Magnetic moments of CoTl2O4 (Cmcm)

The starting structure is that of Na2FeO4 (Cmcm), with Fe replaced by Co, and Na replaced by Tl.

Method
VASP relaxed the atoms and the lattice in PBE+U, with PBE PAW potentials (O, Co, Tl_d), a 520 eV cutoff, Gaussian smearing of 0.05 eV, U = 3.32 eV on Co d and 5×5×3 k-points along the computed cell's own vectors. r2SCAN was run once at that geometry, with no U, from the same starting spins. The spins are collinear and spin–orbit coupling is left out, so no moment has an orbital part. An atom's moment is the part within a sphere round it, so the atoms' moments needn't add up to the cell's. In a test, such moments on V to Ni lay typically 0.2 to 0.4 μB from measured ordered moments. In a test, a search of spin orders like the one below ended with antiparallel spins for three in four known antiferromagnets, and with parallel ones for seven in eight ferromagnets.

Computing times, on virtual CPUs of a shared Intel Xeon server
Method | k-points | Work | Runs | Total CPU time
PBE+U (VASP) | 5×5×3 | 1 cell of 14 atoms, relaxed | 7 | 2.8 h
r2SCAN (VASP) | 5×5×3 | 1 cell of 14 atoms, fixed geometry | 1 | 26 min
A total includes any relaxation, mostly from another method's geometry, and further runs for band edges, spin states, other properties or references, whose cells and meshes can differ.

In a metal, r2SCAN tends to overstate moments. The PBE+U formation energy is against the pure elements, each relaxed by the same method but with no U on Co. It includes the fitted corrections of Wang et al. (2021) that the Materials Project uses: −0.687 eV for each O and −1.638 eV for each Co. In a test on known compounds, such values lay typically 0.05 eV per atom from measured enthalpies, and over 0.18 in one case of ten. It doesn't show whether the crystal is stable against other compounds.

Structure
The crystal is orthorhombic, Cmcm (No. 63), with a = 6.072 Å, b = 9.777 Å, c = 6.933 Å. These and the sites are of the conventional cell, and the computed one has 14 atoms.

Element | Site | Position | Spin moment in PBE+U (μB) | Spin moment in r2SCAN (μB)
O | 8f | 0, 0.2692, 0.0271 | 0.06 | 0.09
O | 8g | 0.2387, 0.0120, 1/4 | 0.05 | 0.08
Co | 4c | 0, 0.1510, 1/4 | 2.65 | 2.66
Tl | 4b | 0, 1/2, 0 | 0.02 | 0.01
Tl | 4c | 0, 0.1711, 3/4 | 0.01 | −0.01

Results
Property | Method and value
Net spin moment of the 14-atom cell | PBE+U gives 6.04 μB, r2SCAN gives 6.21 μB
Formation energy | PBE+U gives −1.074 eV/atom
Volume | PBE+U gives 14.70 Å³ per atom

In PBE+U the state given has parallel spins, and no gap or one of under 0.1 eV. Its spins started with sizes of 4 μB on Co. The crystal was first relaxed from a start with parallel spins, and two other patterns of signs were then tried at that geometry. The first state is the one given. The nearest other had antiparallel spins that cancel, and lay 1 meV per atom of Co above it. So small a difference leaves the true order open. The relaxation kept the symmetry of the atoms and their starting spins. Any distortions of under 0.02 Å were then averaged out.